Relaxed structures: PtCuAl2

Films of PtCuAl2 with (001) faces were cut to different thicknesses. Each has the bulk's composition, and bare surfaces. The in-plane lattice was held at the bulk's, and all atoms relaxed.

The (001) surface of PtCuAl2 (P21), 4.8 Å film, relaxed in PBEsol (VASP):
8
Lattice="4.7286 0 0 0 4.872 0 0 0 16.2969" pbc="T T F"
Al 2.866 0.709 6.662
Cu 0.466 1.751 6.828
Al 0.445 4.172 7.108
Pt 2.794 3.111 7.285
Pt 1.747 0.675 9.012
Al 4.096 1.737 9.189
Cu 4.075 4.187 9.469
Al 1.675 3.145 9.635

The (001) surface of PtCuAl2 (P21), 9.6 Å film, relaxed in PBEsol (VASP):
16
Lattice="4.7286 0 0 0 4.872 0 0 0 21.1191" pbc="T T F"
Al 0.463 4.145 6.605
Pt 2.829 3.17 6.818
Al 2.749 0.742 7.229
Cu 0.396 1.742 7.287
Al 1.702 3.128 9.002
Cu 4.079 4.178 9.045
Pt 1.688 0.667 9.734
Al 4.091 1.716 9.671
Pt 2.759 3.103 11.385
Al 0.357 4.152 11.448
Al 2.746 0.692 12.117
Cu 0.369 1.742 12.074
Cu 4.051 4.178 13.832
Al 1.698 3.178 13.89
Pt 1.619 0.734 14.301
Al 3.984 1.709 14.514

The (001) surface of PtCuAl2 (P21), 14.5 Å film, relaxed in PBEsol (VASP):
24
Lattice="4.7286 0 0 0 4.872 0 0 0 25.9413" pbc="T T F"
Al 0.428 4.127 6.517
Pt 2.79 3.188 6.753
Al 2.699 0.757 7.23
Cu 0.34 1.742 7.332
Al 1.707 3.144 8.956
Cu 4.09 4.182 8.957
Pt 1.701 0.683 9.749
Al 4.096 1.718 9.725
Al 0.299 4.145 11.347
Pt 2.712 3.124 11.379
Al 2.674 0.712 12.189
Cu 0.305 1.71 12.185
Al 1.68 3.148 13.752
Cu 4.049 4.146 13.757
Pt 1.642 0.689 14.562
Al 4.055 1.709 14.595
Pt 2.652 3.118 16.192
Al 0.258 4.154 16.217
Al 2.647 0.708 16.986
Cu 0.264 1.746 16.985
Cu 4.014 4.177 18.609
Al 1.654 3.193 18.711
Pt 1.564 0.752 19.189
Al 3.925 1.691 19.425
